Relaxed structures: BaLu2Zr

Films of BaLu2Zr with (11-20) faces were cut to different thicknesses. Each has the bulk's composition, and bare surfaces. Indices refer to the conventional cell of the ordered crystal (P-6m2). The in-plane lattice was held at the bulk's, and all atoms relaxed.

The (11-20) surface of BaLu2Zr (P-6m2), 3.5 Å film, relaxed in PBEsol (VASP):
8
Lattice="11.6358 0 0 0 5.9978 0 0 0 14.7314" pbc="T T F"
Ba 0 5.939 5.879
Zr 5.818 0.434 6.535
Lu 3.578 2.811 6.465
Lu 8.057 2.811 6.465
Zr 5.818 3.433 8.197
Lu 3.578 5.81 8.266
Lu 8.057 5.81 8.266
Ba 0 2.94 8.853

The (11-20) surface of BaLu2Zr (P-6m2), 5.2 Å film, relaxed in PBEsol (VASP):
12
Lattice="11.6358 0 0 0 5.9978 0 0 0 16.4628" pbc="T T F"
Ba 0 5.892 5.647
Lu 3.603 2.752 6.569
Lu 8.032 2.752 6.569
Zr 5.818 0.466 6.768
Ba 0 2.887 8.231
Zr 5.818 3.978 8.231
Lu 3.169 5.698 8.231
Lu 8.467 5.698 8.231
Zr 5.818 0.466 9.695
Lu 3.603 2.752 9.894
Lu 8.032 2.752 9.894
Ba 0 5.892 10.816

The (11-20) surface of BaLu2Zr (P-6m2), 6.9 Å film, relaxed in PBEsol (VASP):
16
Lattice="11.6358 0 0 0 5.9978 0 0 0 18.1941" pbc="T T F"
Ba 0 5.931 5.46
Lu 3.866 2.743 6.586
Lu 7.77 2.743 6.586
Zr 5.818 0.295 6.828
Ba 0 2.903 8.052
Lu 3.148 5.7 8.239
Lu 8.488 5.7 8.239
Zr 5.818 3.974 8.58
Zr 5.818 0.976 9.614
Lu 3.148 2.701 9.955
Lu 8.488 2.701 9.955
Ba 0 5.902 10.142
Zr 5.818 3.294 11.367
Lu 3.866 5.742 11.608
Lu 7.77 5.742 11.608
Ba 0 2.932 12.734
